Monoclinic Hf2ZrSiS8 from first principles

This crystal was modelled from Hf2ZrTiO8 (Cm; itself made from HfO2 by substitution) by replacing Ti by Si, then replacing O by S.

VASP relaxed the cell in PBE, with PBE PAW potentials (Si, S, Zr_sv, Hf_pv), a 520 eV cutoff, Gaussian smearing of 0.02 eV. That geometry also served for the hybrid HSE06@PBE (GPAW).

Computing times, on virtual CPUs of a shared server
Method | k-points | One run
PBE (VASP) | 7×7×4 | not given
r2SCAN (VASP) | 7×7×4 | not given
HSE06@PBE (GPAW) | 4×4×2 | 12 min on 8 CPUs
One run is the wall time to compute the 12-atom cell from scratch, at fixed geometry with those k-points, plus any analysis of its bands, orbitals and charges, which differs between methods.

The HSE06@PBE k-mesh misses a band edge, which was reached by a step of 0.27 eV along the PBE bands. The formation energy's elemental references include the S8 molecule. In PBE, the conduction edge lies off the points of symmetry and was only roughly located, which at times puts the electron mass 10% or more off.

Property | Method and value
Band gap (eV) | PBE gives 1.14, HSE06@PBE gives 1.92
Formation energy (eV/atom) | PBE gives −1.136
Volume per atom (Å³) | PBE gives 23.68
Harmonic-mean electron mass (m_e) | PBE gives 0.561

In PBE the gap is nearly direct; the valence edge is mainly S p; the conduction edge is mainly Hf d and S p.

At 0 K, the machine-learned potential MACE-MPA-0 finds almost no stiffness against one strain.

{"space_group": "Cm (No. 8)", "abc_angstrom": [21.116, 3.716, 7.245], "angles": [90, 90.34, 90], "sites": [["S", "2a", 0.7575, 0, 0.2865], ["S", "2a", 0.5474, 0, 0.8178], ["S", "2a", 0.4626, 0, 0.1695], ["S", "2a", 0.2309, 0, 0.6531], ["S", "2a", 0.176, 0, 0.0365], ["S", "2a", 0.0986, 0, 0.4082], ["S", "2a", 0.9443, 0, 0.5632], ["S", "2a", 0.8533, 0, 0.9169], ["Si", "2a", 0.2008, 0, 0.343], ["Zr", "2a", 0.9694, 0, 0.9237], ["Hf", "2a", 0.742, 0, 0.8977], ["Hf", "2a", 0.5172, 0, 0.4839]]}